Relaxed structures: TaW4Ir5

Films of TaW4Ir5 with (110) faces were cut to different thicknesses. Each has the bulk's composition, and bare surfaces. The in-plane lattice was held at the bulk's, and all atoms relaxed.

TaW4Ir5 (P4/mmm), relaxed in r2SCAN+rVV10:
{"group": "P4/mmm", "cell": {"a": 2.769, "c": 19.488}, "sites": [["Ir", "1d", 0.5, 0.5, 0.5], ["Ir", "2h", 0.5, 0.5, 0.1039], ["Ir", "2h", 0.5, 0.5, 0.3018], ["Ta", "1a", 0, 0, 0], ["W", "2g", 0, 0, 0.2009], ["W", "2g", 0, 0, 0.4004]]}

The (110) surface of TaW4Ir5 (P4/mmm), 3.9 Å film, relaxed in r2SCAN:
20
Lattice="19.5464 0 0 0 3.9255 0 0 0 14.955" pbc="T T F"
Ta 0 1.963 6.245
Ir 1.62 0 6.562
Ir 5.748 0 6.627
Ir 9.773 0 6.615
Ir 13.799 0 6.627
Ir 17.927 0 6.562
W 3.757 1.963 6.689
W 7.765 1.963 6.673
W 11.781 1.963 6.673
W 15.79 1.963 6.689
W 3.757 0 8.266
W 7.765 0 8.282
W 11.781 0 8.282
W 15.79 0 8.266
Ir 5.748 1.963 8.328
Ir 9.773 1.963 8.34
Ir 13.799 1.963 8.328
Ir 1.62 1.963 8.393
Ir 17.927 1.963 8.393
Ta 0 0 8.71

The (110) surface of TaW4Ir5 (P4/mmm), 3.9 Å film, relaxed in PBEsol:
20
Lattice="19.4746 0 0 0 3.91 0 0 0 14.955" pbc="T T F"
Ta 0 1.955 6.248
Ir 1.628 0 6.571
Ir 5.722 0 6.635
Ir 9.737 0 6.624
Ir 13.753 0 6.635
Ir 17.847 0 6.571
W 3.738 1.955 6.681
W 7.736 1.955 6.67
W 11.739 1.955 6.67
W 15.736 1.955 6.681
W 3.738 0 8.274
W 7.736 0 8.285
W 11.739 0 8.285
W 15.736 0 8.274
Ir 5.722 1.955 8.32
Ir 9.737 1.955 8.331
Ir 13.753 1.955 8.32
Ir 1.628 1.955 8.384
Ir 17.847 1.955 8.384
Ta 0 0 8.707

The (110) surface of TaW4Ir5 (P4/mmm), 3.9 Å film, relaxed in r2SCAN+rVV10:
20
Lattice="19.4828 0 0 0 3.9165 0 0 0 14.955" pbc="T T F"
Ta 0 1.958 6.243
Ir 1.619 0 6.563
Ir 5.729 0 6.626
Ir 9.741 0 6.614
Ir 13.754 0 6.626
Ir 17.864 0 6.563
W 3.744 1.958 6.685
W 7.741 1.958 6.669
W 11.742 1.958 6.669
W 15.739 1.958 6.685
W 3.744 0 8.27
W 7.741 0 8.286
W 11.742 0 8.286
W 15.739 0 8.27
Ir 5.729 1.958 8.329
Ir 9.741 1.958 8.341
Ir 13.754 1.958 8.329
Ir 1.619 1.958 8.392
Ir 17.864 1.958 8.392
Ta 0 0 8.712

The (110) surface of TaW4Ir5 (P4/mmm), 5.9 Å film, relaxed in r2SCAN:
30
Lattice="19.5464 0 0 0 3.9255 0 0 0 16.91" pbc="T T F"
Ta 0 1.963 6.427
Ir 2.001 0 6.561
Ir 5.862 0 6.606
Ir 9.773 0 6.604
Ir 13.684 0 6.606
Ir 17.545 0 6.561
W 3.889 1.963 6.577
W 7.815 1.963 6.578
W 11.731 1.963 6.578
W 15.657 1.963 6.577
Ta 0 0 8.455
W 3.925 0 8.455
W 7.822 0 8.455
W 11.724 0 8.455
W 15.622 0 8.455
Ir 2.017 1.963 8.455
Ir 5.887 1.963 8.455
Ir 9.773 1.963 8.455
Ir 13.659 1.963 8.455
Ir 17.529 1.963 8.455
Ir 2.001 0 10.349
Ir 5.862 0 10.304
Ir 9.773 0 10.306
Ir 13.684 0 10.304
Ir 17.545 0 10.349
W 3.889 1.963 10.333
W 7.815 1.963 10.332
W 11.731 1.963 10.332
W 15.657 1.963 10.333
Ta 0 1.963 10.483

The (110) surface of TaW4Ir5 (P4/mmm), 5.9 Å film, relaxed in PBEsol:
30
Lattice="19.4746 0 0 0 3.91 0 0 0 16.91" pbc="T T F"
Ta 0 1.955 6.439
Ir 1.996 0 6.569
Ir 5.842 0 6.612
Ir 9.737 0 6.611
Ir 13.633 0 6.612
Ir 17.478 0 6.569
W 3.879 1.955 6.58
W 7.788 1.955 6.578
W 11.687 1.955 6.578
W 15.596 1.955 6.58
Ta 0 0 8.455
W 3.908 0 8.455
W 7.794 0 8.455
W 11.681 0 8.455
W 15.566 0 8.455
Ir 2.004 1.955 8.455
Ir 5.865 1.955 8.455
Ir 9.737 1.955 8.455
Ir 13.609 1.955 8.455
Ir 17.47 1.955 8.455
Ir 1.996 0 10.341
Ir 5.842 0 10.298
Ir 9.737 0 10.299
Ir 13.633 0 10.298
Ir 17.478 0 10.341
W 3.879 1.955 10.33
W 7.788 1.955 10.332
W 11.687 1.955 10.332
W 15.596 1.955 10.33
Ta 0 1.955 10.471

The (110) surface of TaW4Ir5 (P4/mmm), 5.9 Å film, relaxed in r2SCAN+rVV10:
30
Lattice="19.4828 0 0 0 3.9165 0 0 0 16.91" pbc="T T F"
Ta 0 1.958 6.424
Ir 1.994 0 6.562
Ir 5.842 0 6.607
Ir 9.741 0 6.606
Ir 13.641 0 6.607
Ir 17.489 0 6.562
W 3.878 1.958 6.575
W 7.79 1.958 6.576
W 11.693 1.958 6.576
W 15.605 1.958 6.575
Ta 0 0 8.455
W 3.911 0 8.455
W 7.796 0 8.455
W 11.687 0 8.455
W 15.572 0 8.455
Ir 2.009 1.958 8.455
Ir 5.867 1.958 8.455
Ir 9.741 1.958 8.455
Ir 13.616 1.958 8.455
Ir 17.473 1.958 8.455
Ir 1.994 0 10.348
Ir 5.842 0 10.303
Ir 9.741 0 10.304
Ir 13.641 0 10.303
Ir 17.489 0 10.348
W 3.878 1.958 10.335
W 7.79 1.958 10.334
W 11.693 1.958 10.334
W 15.605 1.958 10.335
Ta 0 1.958 10.486

The (110) surface of TaW4Ir5 (P4/mmm), 7.8 Å film, relaxed in r2SCAN:
40
Lattice="19.5464 0 0 0 3.9255 0 0 0 18.865" pbc="T T F"
Ta 0 1.963 6.31
Ir 1.945 0 6.533
Ir 17.602 0 6.533
Ir 5.833 0 6.606
Ir 9.773 0 6.612
Ir 13.713 0 6.606
W 3.887 1.963 6.593
W 7.812 1.963 6.631
W 11.735 1.963 6.631
W 15.659 1.963 6.593
Ta 0 0 8.394
W 3.884 0 8.394
W 7.805 0 8.378
W 11.741 0 8.378
W 15.663 0 8.394
Ir 1.961 1.963 8.446
Ir 17.585 1.963 8.446
Ir 5.835 1.963 8.467
Ir 9.773 1.963 8.462
Ir 13.712 1.963 8.467
Ir 1.961 0 10.419
Ir 5.835 0 10.399
Ir 9.773 0 10.403
Ir 13.712 0 10.399
Ir 17.585 0 10.419
Ta 0 1.963 10.471
W 3.884 1.963 10.471
W 7.805 1.963 10.487
W 11.741 1.963 10.487
W 15.663 1.963 10.471
W 7.812 0 12.234
W 11.735 0 12.234
W 3.887 0 12.272
W 15.659 0 12.272
Ir 1.945 1.963 12.332
Ir 5.833 1.963 12.259
Ir 9.773 1.963 12.253
Ir 13.713 1.963 12.259
Ir 17.602 1.963 12.332
Ta 0 0 12.555

The (110) surface of TaW4Ir5 (P4/mmm), 7.8 Å film, relaxed in PBEsol:
40
Lattice="19.4746 0 0 0 3.91 0 0 0 18.865" pbc="T T F"
Ta 0 1.955 6.361
Ir 1.954 0 6.547
Ir 17.521 0 6.547
Ir 5.82 0 6.616
Ir 9.737 0 6.621
Ir 13.655 0 6.616
W 3.88 1.955 6.601
W 7.784 1.955 6.633
W 11.691 1.955 6.633
W 15.594 1.955 6.601
Ta 0 0 8.407
W 3.875 0 8.401
W 7.779 0 8.388
W 11.695 0 8.388
W 15.599 0 8.401
Ir 1.963 1.955 8.451
Ir 5.822 1.955 8.47
Ir 9.737 1.955 8.466
Ir 13.652 1.955 8.47
Ir 17.512 1.955 8.451
Ir 1.963 0 10.414
Ir 5.822 0 10.395
Ir 9.737 0 10.399
Ir 13.652 0 10.395
Ir 17.512 0 10.414
Ta 0 1.955 10.458
W 3.875 1.955 10.464
W 7.779 1.955 10.477
W 11.695 1.955 10.477
W 15.599 1.955 10.464
W 7.784 0 12.232
W 11.691 0 12.232
Ir 5.82 1.955 12.249
Ir 9.737 1.955 12.244
Ir 13.655 1.955 12.249
W 3.88 0 12.264
W 15.594 0 12.264
Ir 1.954 1.955 12.318
Ir 17.521 1.955 12.318
Ta 0 0 12.504

The (110) surface of TaW4Ir5 (P4/mmm), 7.8 Å film, relaxed in r2SCAN+rVV10:
40
Lattice="19.4828 0 0 0 3.9165 0 0 0 18.865" pbc="T T F"
Ta 0 1.958 6.306
Ir 1.94 0 6.537
Ir 17.543 0 6.537
Ir 5.814 0 6.609
Ir 9.741 0 6.616
Ir 13.669 0 6.609
W 3.871 1.958 6.592
W 7.785 1.958 6.631
W 11.698 1.958 6.631
W 15.611 1.958 6.592
Ta 0 0 8.395
W 3.872 0 8.401
W 7.78 0 8.384
W 11.703 0 8.384
W 15.611 0 8.401
Ir 1.954 1.958 8.449
Ir 17.529 1.958 8.449
Ir 5.814 1.958 8.47
Ir 9.741 1.958 8.465
Ir 13.668 1.958 8.47
Ir 1.954 0 10.416
Ir 5.814 0 10.396
Ir 9.741 0 10.4
Ir 13.668 0 10.396
Ir 17.529 0 10.416
Ta 0 1.958 10.47
W 3.872 1.958 10.464
W 7.78 1.958 10.481
W 11.703 1.958 10.481
W 15.611 1.958 10.464
W 7.785 0 12.234
W 11.698 0 12.234
Ir 9.741 1.958 12.249
W 3.871 0 12.273
W 15.611 0 12.273
Ir 1.94 1.958 12.328
Ir 5.814 1.958 12.256
Ir 13.669 1.958 12.256
Ir 17.543 1.958 12.328
Ta 0 0 12.559
